Crystal record: SnGeSb8Se14 (P2/m)

SnGeSb8Se14 was built from SnGeSb8Te14 (P2/m; itself made from GeBi4Te7 by substitution) by replacing Te by Se.

We optimised the atoms and lattice with plane-wave rev-vdW-DF2 in VASP, keeping the symmetry.

Computing times, on virtual CPUs of a shared server
Method | k-points | One run
rev-vdW-DF2 (VASP) | 3×5×1 | 2.7 min on 8 CPUs
r2SCAN+rVV10 (VASP) | 3×5×1 | 18 min on 4 CPUs
One run is the wall time to compute the 24-atom cell from scratch, at fixed geometry with those k-points, plus any analysis of its bands, orbitals and charges, which differs between methods.

data_SnGeSb8Se14
_symmetry_space_group_name_H-M 'P2/m'
_symmetry_Int_Tables_number 10
_cell_length_a 7.064
_cell_length_b 4.069
_cell_length_c 22.201
_cell_angle_alpha 90
_cell_angle_beta 90.21
_cell_angle_gamma 90
loop_
_atom_site_label
_atom_site_fract_x
_atom_site_fract_y
_atom_site_fract_z
Ge1 0 0 0
Sn1 0.5 0.5 0
Sb1 0.165 0.5 0.1617
Sb2 0.3343 0 0.5842
Sb3 0.1656 0.5 0.4157
Sb4 0.6695 0 0.1618
Se1 0.3232 0 0.0775
Se2 0 0 0.5
Se3 0.0028 0 0.7678
Se4 0.8441 0.5 0.0751
Se5 0.168 0.5 0.6546
Se6 0.3321 0 0.3451
Se7 0.5 0.5 0.5
Se8 0.505 0.5 0.2312

Sn has 6 Se at 2.94 to 2.95 Å; Ge has 6 Se at 2.85 Å; Sb has 6 Se at 2.79 to 3.07 Å.

Formation energy (eV/atom): rev-vdW-DF2 gives −0.292
Volume per atom (Å³): rev-vdW-DF2 gives 26.59

It has no band gap in rev-vdW-DF2.